Relaxed structures from a DFT study of interstitial Si in CdSe (P63mc)

They can include metastable forms and reference structures, such as a clean host or a free molecule. Learned potentials proposed many of the starting structures, and made any amorphous part.

A periodic cell (Cd24Se24Si, charge +1, atomic moments summing to 0.5 μB), relaxed in r2SCAN+rVV10:
49
Lattice="8.6326 0 -7.0431 -4.3163 7.476 -7.0431 4.3163 7.476 7.0431" pbc="T T T"
Cd 4.287 5.063 -10.592
Cd 6.467 8.735 -10.573
Se 4.298 4.982 -7.961
Se 2.159 8.669 -7.883
Se 6.45 8.741 -7.926
Cd 6.656 12.873 -7.814
Cd 6.405 6.247 -7.051
Cd -0.03 9.882 -7.13
Cd 2.148 6.176 -7.041
Cd 4.272 9.913 -7.004
Cd 4.241 2.563 -6.941
Si 7.692 14.715 -6.26
Se -0.005 9.882 -4.501
Se 8.652 2.537 -4.446
Se -2.161 6.248 -4.41
Se 2.151 6.271 -4.409
Se 6.413 6.325 -4.412
Se 4.316 10.021 -4.38
Se 8.682 10.011 -4.36
Se 6.415 13.86 -4.41
Se 4.321 2.584 -4.329
Cd 8.528 5.014 -3.633
Cd 2.145 1.328 -3.542
Cd 0.011 5.044 -3.515
Cd 4.282 5.078 -3.461
Cd 10.829 8.743 -3.452
Cd 2.152 8.754 -3.503
Cd 6.497 8.809 -3.514
Cd 4.21 12.482 -3.499
Cd 6.493 1.415 -3.427
Se 0.423 11.992 -1.193
Se 8.495 4.879 -0.987
Se 2.072 1.264 -0.917
Se 0.004 5.123 -0.87
Se 2.26 8.574 -0.868
Se 6.458 8.812 -0.881
Se 4.275 12.516 -0.877
Se 4.375 4.942 -0.828
Se 10.728 8.73 -0.711
Cd -0.002 2.663 -0.062
Cd 6.484 6.341 -0.041
Cd 4.273 10.027 0.002
Cd 2.041 13.739 -0.011
Cd 2.238 6.139 0.114
Cd 0.091 9.674 0.068
Se 6.498 6.336 2.577
Se 4.29 10.027 2.661
Se 2.173 6.231 2.774
Cd 4.42 4.91 3.24

A periodic cell (Cd24Se24Si, charge +1, atomic moments summing to 0.5 μB), relaxed in r2SCAN+rVV10:
49
Lattice="8.6326 0 -7.0431 -4.3163 7.476 -7.0431 4.3163 7.476 7.0431" pbc="T T T"
Cd 4.411 5.088 -10.57
Cd 2.12 8.601 -10.518
Se 4.296 5.081 -7.944
Se 2.137 8.748 -7.897
Se 6.416 8.727 -7.94
Cd -2.151 6.297 -7.135
Cd 8.518 10.023 -7.114
Cd 2.129 6.276 -7.004
Cd 6.475 6.263 -7.026
Cd 4.298 10.008 -7.046
Cd 0.044 10.019 -6.924
Se 4.468 2.536 -4.543
Se -2.125 6.317 -4.482
Se 2.201 6.242 -4.358
Se 6.533 6.287 -4.4
Se 4.244 9.971 -4.4
Se 8.474 10.059 -4.448
Se 6.47 13.637 -4.408
Se 8.595 2.359 -4.336
Cd 10.151 8.151 -4.305
Se 0.06 10.083 -4.3
Cd 2.397 1.328 -3.554
Cd 4.393 4.987 -3.587
Cd -0.017 5.064 -3.571
Cd -2.078 8.78 -3.532
Cd 6.366 8.755 -3.495
Cd 4.32 12.418 -3.466
Cd 8.488 4.809 -3.445
Cd 2.141 8.721 -3.436
Se -0.091 4.96 -0.955
Se 2.241 1.33 -0.894
Se 4.433 4.963 -0.945
Se 6.448 8.723 -0.855
Se 10.91 8.862 -0.906
Se -0.003 12.508 -0.887
Se 8.692 5.038 -0.849
Se 2.102 8.706 -0.761
Se 4.318 12.432 -0.817
Cd 2.173 6.1 -0.332
Cd 8.582 10.066 -0.148
Cd 6.523 6.235 0.04
Cd 10.843 6.333 0.008
Cd 4.286 9.937 0.048
Cd 0.151 2.585 0.129
Se 2.007 5.658 2.294
Se 6.547 6.3 2.669
Se 4.365 9.976 2.782
Cd 4.312 5.18 3.517
Si 3.654 8.181 4.29
